Relaxed structures: LaSn3

In LaSn3, every La atom was replaced by Y or Ce. Each began in the structure of LaSn3, and the atoms and the lattice relaxed within its symmetry.

CeSn3 (Pm-3m), relaxed in PBEsol (GPAW):
{"group": "Pm-3m", "cell": {"a": 4.634}, "sites": [["Ce", "1a", 0, 0, 0], ["Sn", "3c", 0, 0.5, 0.5]]}

CeSn3 (Pm-3m), relaxed in r2SCAN (VASP):
{"group": "Pm-3m", "cell": {"a": 4.693}, "sites": [["Ce", "1a", 0, 0, 0], ["Sn", "3c", 0, 0.5, 0.5]]}
